Relaxed structures: CoNiGeSi

Biaxial strain was applied to CoNiGeSi in the (100) plane. Positive strain is tensile. Indices refer to the conventional cell of the ordered crystal (Pmc21). The atoms and the rest of the lattice relaxed, so that the only stress is the imposed one.

CoNiGeSi (Pmc21), -0.75% biaxial strain in the (100) plane, relaxed in PBE (VASP):
{"group": "Pmc2_1", "cell": {"a": 3.306, "b": 5.862, "c": 5.245}, "sites": [["Co", "2b", 0.5, 0.4486, 0.4927], ["Ge", "2b", 0.5, 0.177, 0.8157], ["Ni", "2a", 0, 0.0634, 0.4998], ["Si", "2a", 0, 0.3401, 0.1917]]}

CoNiGeSi (Pmc21), -1.5% biaxial strain in the (100) plane, relaxed in PBE (VASP):
{"group": "Pmc2_1", "cell": {"a": 3.348, "b": 5.817, "c": 5.205}, "sites": [["Co", "2b", 0.5, 0.449, 0.4919], ["Ge", "2b", 0.5, 0.1744, 0.8161], ["Ni", "2a", 0, 0.0637, 0.5008], ["Si", "2a", 0, 0.3424, 0.1912]]}

CoNiGeSi (Pmc21), -2.25% biaxial strain in the (100) plane, relaxed in PBE (VASP):
{"group": "Pmc2_1", "cell": {"a": 3.388, "b": 5.773, "c": 5.165}, "sites": [["Co", "2b", 0.5, 0.4492, 0.4911], ["Ge", "2b", 0.5, 0.1719, 0.8166], ["Ni", "2a", 0, 0.0639, 0.5017], ["Si", "2a", 0, 0.3447, 0.1906]]}

CoNiGeSi (Pmc21), -2.25% biaxial strain in the (100) plane, relaxed in r2SCAN (VASP):
{"group": "Pmc2_1", "cell": {"a": 3.377, "b": 5.704, "c": 5.073}, "sites": [["Co", "2b", 0.5, 0.4504, 0.4913], ["Ge", "2b", 0.5, 0.1717, 0.8164], ["Ni", "2a", 0, 0.0621, 0.5023], ["Si", "2a", 0, 0.3443, 0.19]]}

CoNiGeSi (Pmc21), -2.25% biaxial strain in the (100) plane, other dimensions held, relaxed in PBE (VASP):
{"group": "Pmc2_1", "cell": {"a": 3.263, "b": 5.773, "c": 5.165}, "sites": [["Co", "2b", 0.5, 0.4464, 0.491], ["Ge", "2b", 0.5, 0.1764, 0.8177], ["Ni", "2a", 0, 0.0642, 0.5018], ["Si", "2a", 0, 0.3396, 0.1895]]}
